Relaxed structures: HfZrN2

Biaxial strain was applied to HfZrN2 in the (001) plane. Positive strain is tensile. Indices refer to the conventional cell of the ordered crystal (C2/m). On the cubic axes of the simpler crystal in which Zr and Hf aren't told apart, (001) is of the type {331}. The atoms and the rest of the lattice relaxed, so that the only stress is the imposed one.

HfZrN2 (C2/m), relaxed in r2SCAN (VASP):
{"group": "C2/m", "cell": {"a": 14.02, "b": 3.212, "c": 6.45, "beta": 103.12}, "sites": [["Hf", "2a", 0, 0, 0], ["Hf", "4i", 0.1668, 0.5, 0.8307], ["N", "4i", 0.004, 0.5, 0.7614], ["N", "4i", 0.1668, 0, 0.0752], ["N", "4i", 0.1678, 0, 0.5942], ["Zr", "2c", 0, 0, 0.5], ["Zr", "4i", 0.1655, 0.5, 0.3368]]}

HfZrN2 (C2/m), relaxed in PBEsol (VASP):
{"group": "C2/m", "cell": {"a": 13.938, "b": 3.196, "c": 6.402, "beta": 103.16}, "sites": [["Hf", "2a", 0, 0, 0], ["Hf", "4i", 0.1669, 0.5, 0.8317], ["N", "4i", 0.003, 0.5, 0.7587], ["N", "4i", 0.1666, 0, 0.0768], ["N", "4i", 0.1673, 0, 0.5914], ["Zr", "2c", 0, 0, 0.5], ["Zr", "4i", 0.166, 0.5, 0.3356]]}

HfZrN2 (C2/m), -1% biaxial strain in the (001) plane, relaxed in r2SCAN (VASP):
{"group": "C2/m", "cell": {"a": 13.879, "b": 3.18, "c": 6.49, "beta": 102.72}, "sites": [["Hf", "2a", 0, 0, 0], ["Hf", "4i", 0.167, 0.5, 0.8308], ["N", "4i", 0.0041, 0.5, 0.7618], ["N", "4i", 0.1667, 0, 0.0751], ["N", "4i", 0.1681, 0, 0.5946], ["Zr", "2c", 0, 0, 0.5], ["Zr", "4i", 0.1652, 0.5, 0.3368]]}

HfZrN2 (C2/m), -1% biaxial strain in the (001) plane, relaxed in PBEsol (VASP):
{"group": "C2/m", "cell": {"a": 13.798, "b": 3.164, "c": 6.444, "beta": 102.76}, "sites": [["Hf", "2a", 0, 0, 0], ["Hf", "4i", 0.1671, 0.5, 0.8319], ["N", "4i", 0.003, 0.5, 0.7589], ["N", "4i", 0.1665, 0, 0.0767], ["N", "4i", 0.1674, 0, 0.5915], ["Zr", "2c", 0, 0, 0.5], ["Zr", "4i", 0.1659, 0.5, 0.3355]]}

HfZrN2 (C2/m), -0.5% biaxial strain in the (001) plane, relaxed in r2SCAN (VASP):
{"group": "C2/m", "cell": {"a": 13.949, "b": 3.196, "c": 6.47, "beta": 102.92}, "sites": [["Hf", "2a", 0, 0, 0], ["Hf", "4i", 0.1669, 0.5, 0.8307], ["N", "4i", 0.004, 0.5, 0.7616], ["N", "4i", 0.1668, 0, 0.0751], ["N", "4i", 0.168, 0, 0.5944], ["Zr", "2c", 0, 0, 0.5], ["Zr", "4i", 0.1653, 0.5, 0.3368]]}

HfZrN2 (C2/m), -0.5% biaxial strain in the (001) plane, relaxed in PBEsol (VASP):
{"group": "C2/m", "cell": {"a": 13.868, "b": 3.18, "c": 6.423, "beta": 102.96}, "sites": [["Hf", "2a", 0, 0, 0], ["Hf", "4i", 0.167, 0.5, 0.8318], ["N", "4i", 0.003, 0.5, 0.7588], ["N", "4i", 0.1666, 0, 0.0767], ["N", "4i", 0.1673, 0, 0.5915], ["Zr", "2c", 0, 0, 0.5], ["Zr", "4i", 0.1659, 0.5, 0.3355]]}

HfZrN2 (C2/m), +0.5% biaxial strain in the (001) plane, relaxed in r2SCAN (VASP):
{"group": "C2/m", "cell": {"a": 14.09, "b": 3.228, "c": 6.43, "beta": 103.32}, "sites": [["Hf", "2a", 0, 0, 0], ["Hf", "4i", 0.1667, 0.5, 0.8307], ["N", "4i", 0.0039, 0.5, 0.7612], ["N", "4i", 0.1669, 0, 0.0753], ["N", "4i", 0.1677, 0, 0.594], ["Zr", "2c", 0, 0, 0.5], ["Zr", "4i", 0.1656, 0.5, 0.3368]]}

HfZrN2 (C2/m), +0.5% biaxial strain in the (001) plane, relaxed in PBEsol (VASP):
{"group": "C2/m", "cell": {"a": 14.007, "b": 3.212, "c": 6.383, "beta": 103.38}, "sites": [["Hf", "2a", 0, 0, 0], ["Hf", "4i", 0.1668, 0.5, 0.8317], ["N", "4i", 0.003, 0.5, 0.7585], ["N", "4i", 0.1667, 0, 0.0769], ["N", "4i", 0.1672, 0, 0.5913], ["Zr", "2c", 0, 0, 0.5], ["Zr", "4i", 0.1661, 0.5, 0.3356]]}

HfZrN2 (C2/m), +1% biaxial strain in the (001) plane, relaxed in r2SCAN (VASP):
{"group": "C2/m", "cell": {"a": 14.16, "b": 3.245, "c": 6.412, "beta": 103.53}, "sites": [["Hf", "2a", 0, 0, 0], ["Hf", "4i", 0.1666, 0.5, 0.8307], ["N", "4i", 0.0039, 0.5, 0.7609], ["N", "4i", 0.1669, 0, 0.0754], ["N", "4i", 0.1676, 0, 0.5938], ["Zr", "2c", 0, 0, 0.5], ["Zr", "4i", 0.1658, 0.5, 0.3368]]}

HfZrN2 (C2/m), +1% biaxial strain in the (001) plane, relaxed in PBEsol (VASP):
{"group": "C2/m", "cell": {"a": 14.077, "b": 3.228, "c": 6.364, "beta": 103.6}, "sites": [["Hf", "2a", 0, 0, 0], ["Hf", "4i", 0.1667, 0.5, 0.8316], ["N", "4i", 0.003, 0.5, 0.7584], ["N", "4i", 0.1667, 0, 0.0769], ["N", "4i", 0.1671, 0, 0.5912], ["Zr", "2c", 0, 0, 0.5], ["Zr", "4i", 0.1662, 0.5, 0.3356]]}

HfZrN2 (C2/m), +1% biaxial strain in the (001) plane, other dimensions held, relaxed in r2SCAN (VASP):
{"group": "C2/m", "cell": {"a": 14.16, "b": 3.245, "c": 6.453, "beta": 103.24}, "sites": [["Hf", "2a", 0, 0, 0], ["Hf", "4i", 0.1666, 0.5, 0.8305], ["N", "4i", 0.0041, 0.5, 0.7616], ["N", "4i", 0.1669, 0, 0.0751], ["N", "4i", 0.1678, 0, 0.5944], ["Zr", "2c", 0, 0, 0.5], ["Zr", "4i", 0.1656, 0.5, 0.337]]}

HfZrN2 (C2/m), +1% biaxial strain in the (001) plane, other dimensions held, relaxed in PBEsol (VASP):
{"group": "C2/m", "cell": {"a": 14.077, "b": 3.228, "c": 6.406, "beta": 103.29}, "sites": [["Hf", "2a", 0, 0, 0], ["Hf", "4i", 0.1668, 0.5, 0.8316], ["N", "4i", 0.0031, 0.5, 0.7588], ["N", "4i", 0.1667, 0, 0.0767], ["N", "4i", 0.1672, 0, 0.5916], ["Zr", "2c", 0, 0, 0.5], ["Zr", "4i", 0.1661, 0.5, 0.3357]]}
